Relaxed structures: GdZn

Films of GdZn with (110) faces were cut to different thicknesses. Each has the bulk's composition, and bare surfaces. The in-plane lattice was held at the bulk's, and all atoms relaxed.

GdZn (Pm-3m), spin-polarized, relaxed in PBEsol (VASP):
{"group": "Pm-3m", "cell": {"a": 3.537}, "sites": [["Gd", "1a", 0, 0, 0], ["Zn", "1b", 0.5, 0.5, 0.5]]}

The (110) surface of GdZn (Pm-3m), 5.0 Å film, spin-polarized, relaxed in PBEsol (VASP):
4
Lattice="3.5368 0 0 0 5.0018 0 0 0 15.501" pbc="T T F"
Gd 0 2.501 6.364
Zn 1.768 0 6.768
Zn 1.768 2.501 8.733
Gd 0 0 9.137
